Relaxed structures: GeTiO4

In GeTiO4, a fraction x of the Ge atoms was replaced by Hf. Every composition used one cell of 12 atoms with 2 of these sites, and the atoms and the lattice relaxed.

GeTiO4 (P321), relaxed in PBEsol (VASP):
{"group": "P321", "cell": {"a": 5.301, "c": 9.566}, "sites": [["Ge", "2d", "1/3", "2/3", 0.4413], ["O", "2d", "1/3", "2/3", 0.2597], ["O", "3e", 0, 0.3742, 0], ["O", "3f", 0, 0.6217, 0.5], ["Ti", "2d", "1/3", "2/3", 0.0713]]}

GeTiO4 (P321), relaxed in PBEsol+U (Quantum ESPRESSO):
{"group": "P321", "cell": {"a": 5.301, "c": 9.609}, "sites": [["Ge", "2d", "1/3", "2/3", 0.4415], ["O", "2d", "1/3", "2/3", 0.2607], ["O", "3e", 0, 0.3734, 0], ["O", "3f", 0, 0.6228, 0.5], ["Ti", "2d", "1/3", "2/3", 0.0723]]}

HfGeTi2O8 (P3), relaxed in PBEsol (VASP):
{"group": "P3", "cell": {"a": 5.914, "c": 9.684}, "sites": [["Ge", "1c", "2/3", "1/3", 0.4322], ["Hf", "1a", 0, 0, 0.5575], ["O", "1a", 0, 0, 0.7573], ["O", "1c", "2/3", "1/3", 0.2524], ["O", "3d", 0.334, 0.167, 0.0045], ["O", "3d", 0.3508, 0.2175, 0.4924], ["Ti", "1a", 0, 0, 0.9433], ["Ti", "1c", "2/3", "1/3", 0.0669]]}

HfGeTi2O8 (P3), relaxed in PBEsol+U (Quantum ESPRESSO):
{"group": "P3", "cell": {"a": 5.932, "c": 9.714}, "sites": [["Ge", "1c", "2/3", "1/3", 0.4323], ["Hf", "1a", 0, 0, 0.5571], ["O", "1a", 0, 0, 0.7568], ["O", "1c", "2/3", "1/3", 0.253], ["O", "3d", 0.334, 0.167, 0.0045], ["O", "3d", 0.3514, 0.2186, 0.4923], ["Ti", "1a", 0, 0, 0.9431], ["Ti", "1c", "2/3", "1/3", 0.0672]]}

HfGeTi2O8 (P3), relaxed in optB88-vdW (CP2K):
{"group": "P3", "cell": {"a": 5.925, "c": 9.746}, "sites": [["Ge", "1c", "2/3", "1/3", 0.4337], ["Hf", "1a", 0, 0, 0.5566], ["O", "1a", 0, 0, 0.7549], ["O", "1c", "2/3", "1/3", 0.2535], ["O", "3d", 0.3339, 0.1747, 0.004], ["O", "3d", 0.3502, 0.2288, 0.4933], ["Ti", "1a", 0, 0, 0.9414], ["Ti", "1c", "2/3", "1/3", 0.0679]]}

HfTiO4 (P321), relaxed in PBEsol (VASP):
{"group": "P321", "cell": {"a": 5.976, "c": 10.044}, "sites": [["Hf", "2d", "1/3", "2/3", 0.4293], ["O", "2d", "1/3", "2/3", 0.2358], ["O", "3e", 0, 0.4998, 0], ["O", "3f", 0, 0.5808, 0.5], ["Ti", "2d", "1/3", "2/3", 0.0567]]}
